Hexagonal Ni3AuIn2 from first principles

The starting structure is that of NiIn (P6/mmm), with 1/3 of the In replaced by Au in one ordered arrangement.

How was it computed?
We optimised the atoms and lattice with plane-wave r2SCAN in VASP, keeping the symmetry. For comparison we relaxed it with PBEsol (GPAW), the machine-learned potential PET-OMat-S and TPSS (VASP).

Computing times, on virtual CPUs of a shared Intel Xeon server
Method | k-points | One run
r2SCAN (VASP) | 9×9×9 | not given
r2SCAN (GPAW) | 9×9×9 | 3.4 min on 8 CPUs
PBEsol (GPAW) | 9×9×9 | 2.3 min on 4 CPUs
TPSS (VASP) | 9×9×9 | not given
PET-OMat-S | n/a | under 1 s on 1 CPU
One run is the wall time to compute the 6-atom cell from scratch, at fixed geometry with those k-points, plus any analysis of its bands, orbitals and charges, which differs between methods.

The properties listed below are for a state with no moment on Ni. The density of states is a broadened average over interpolated bands, and can be 20% or more from the value at the Fermi level itself. The k-mesh alone can make changes of about 3% in the density of states, so its trend here is hardly resolved.

Where are the atoms?
Hexagonal, P6/mmm (No. 191), with a = 5.141 Å, c = 4.364 Å
Ni 3f (0, 1/2, 0)
In 2d (1/3, 2/3, 1/2)
Au 1a (0, 0, 0)

What does the calculation predict?
Property | Method and value
Formation energy (eV/atom) | r2SCAN gives −0.049, PBEsol gives −0.045, PET-OMat-S gives −0.050, TPSS gives 0.006
Volume per atom (Å³) | r2SCAN gives 16.65, PBEsol gives 16.35, PET-OMat-S gives 17.19, TPSS gives 16.64
Bulk modulus (GPa) | PET-OMat-S gives 109
Density of states at E_F (states/eV per atom) | r2SCAN gives 0.77, PBEsol gives 0.80, TPSS gives 0.80
Shear modulus (GPa) | PET-OMat-S gives 36
Debye temperature from elasticity (K) | PET-OMat-S gives 251
Highest phonon at Γ (cm⁻¹) | PBEsol gives 250, PET-OMat-S gives 230

It has no band gap in r2SCAN, and the states at the Fermi level are mainly Ni d. LDA in the program VASP disagrees on the bulk modulus, giving 141 GPa.

What is known of its stability?
At 0 K, PBEsol finds no imaginary vibration at the zone centre.